Relaxed structures: Na2Li2OTe

In Na2Li2OTe, every Te atom was replaced by S or Se. Each began in the structure of Na2Li2OTe, and the atoms and the lattice relaxed within its symmetry.

Na2Li2OSe (R3m), held on the lattice of Na2Li2OTe, relaxed in PBEsol (VASP):
{"group": "R3m", "cell": {"a": 4.469, "c": 19.731}, "sites": [["Li", "3a", 0, 0, 0.1051], ["Li", "3a", 0, 0, 0.6347], ["Na", "3a", 0, 0, 0.361], ["Na", "3a", 0, 0, 0.8895], ["O", "3a", 0, 0, 0.0071], ["Se", "3a", 0, 0, 0.5027]]}
